Relaxed structures: YInSc2O6

Hydrostatic pressure was applied to YInSc2O6. The atoms and the lattice relaxed at each pressure.

YInSc2O6 (R32), at 4 GPa, relaxed in PBEsol (GPAW):
{"group": "R32", "cell": {"a": 5.526, "c": 13.524}, "sites": [["In", "3a", 0, 0, 0], ["O", "9d", 0, 0.3723, 0], ["O", "9e", 0, 0.6142, 0.5], ["Sc", "6c", 0, 0, 0.2479], ["Y", "3b", 0, 0, 0.5]]}

YInSc2O6 (R32), at 8 GPa, relaxed in PBEsol (GPAW):
{"group": "R32", "cell": {"a": 5.5, "c": 13.351}, "sites": [["In", "3a", 0, 0, 0], ["O", "9d", 0, 0.3728, 0], ["O", "9e", 0, 0.6137, 0.5], ["Sc", "6c", 0, 0, 0.2481], ["Y", "3b", 0, 0, 0.5]]}

YInSc2O6 (R32), at 16 GPa, relaxed in PBEsol (GPAW):
{"group": "R32", "cell": {"a": 5.454, "c": 13.05}, "sites": [["In", "3a", 0, 0, 0], ["O", "9d", 0, 0.3734, 0], ["O", "9e", 0, 0.6132, 0.5], ["Sc", "6c", 0, 0, 0.2483], ["Y", "3b", 0, 0, 0.5]]}
